Relaxed structures: Li2TaNbO6

Biaxial strain was applied to Li2TaNbO6 in the (11-20) plane. Positive strain is tensile. Indices refer to the conventional cell of the ordered crystal (R-3). The atoms and the rest of the lattice relaxed, so that the only stress is the imposed one.

Li2TaNbO6 (R-3), -1.5% biaxial strain in the (11-20) plane, relaxed in PBE (VASP):
{"group": "P-1", "cell": {"a": 5.162, "b": 5.164, "c": 5.428, "alpha": 62.0, "beta": 61.94, "gamma": 61.18}, "sites": [["Li", "2i", 0.2777, 0.2759, 0.1716], ["Nb", "1a", 0, 0, 0], ["O", "2i", 0.1279, 0.7414, 0.7566], ["O", "2i", 0.2548, 0.6277, 0.2436], ["O", "2i", 0.375, 0.1249, 0.7569], ["Ta", "1h", 0.5, 0.5, 0.5]]}

Li2TaNbO6 (R-3), -3% biaxial strain in the (11-20) plane, relaxed in PBE (VASP):
{"group": "P-1", "cell": {"a": 5.115, "b": 5.119, "c": 5.346, "alpha": 62.23, "beta": 62.11, "gamma": 62.4}, "sites": [["Li", "2i", 0.2782, 0.2737, 0.1758], ["Nb", "1a", 0, 0, 0], ["O", "2i", 0.1261, 0.7401, 0.7561], ["O", "2i", 0.2524, 0.6259, 0.2441], ["O", "2i", 0.3798, 0.12, 0.7566], ["Ta", "1h", 0.5, 0.5, 0.5]]}

Li2TaNbO6 (R-3), -4.5% biaxial strain in the (11-20) plane, relaxed in PBE (VASP):
{"group": "P-1", "cell": {"a": 5.069, "b": 5.075, "c": 5.263, "alpha": 62.48, "beta": 62.26, "gamma": 63.66}, "sites": [["Li", "2i", 0.279, 0.2709, 0.1801], ["Nb", "1a", 0, 0, 0], ["O", "2i", 0.1241, 0.7389, 0.7553], ["O", "2i", 0.2504, 0.6244, 0.2441], ["O", "2i", 0.3846, 0.1152, 0.7559], ["Ta", "1h", 0.5, 0.5, 0.5]]}

Li2TaNbO6 (R-3), -4.5% biaxial strain in the (11-20) plane, other dimensions held, relaxed in PBE (VASP):
{"group": "P-1", "cell": {"a": 5.036, "b": 5.036, "c": 5.263, "alpha": 62.15, "beta": 62.15, "gamma": 62.31}, "sites": [["Li", "2i", 0.283, 0.2775, 0.162], ["Nb", "1a", 0, 0, 0], ["O", "2i", 0.1185, 0.7398, 0.7558], ["O", "2i", 0.2524, 0.6177, 0.2438], ["O", "2i", 0.3881, 0.1116, 0.7575], ["Ta", "1h", 0.5, 0.5, 0.5]]}
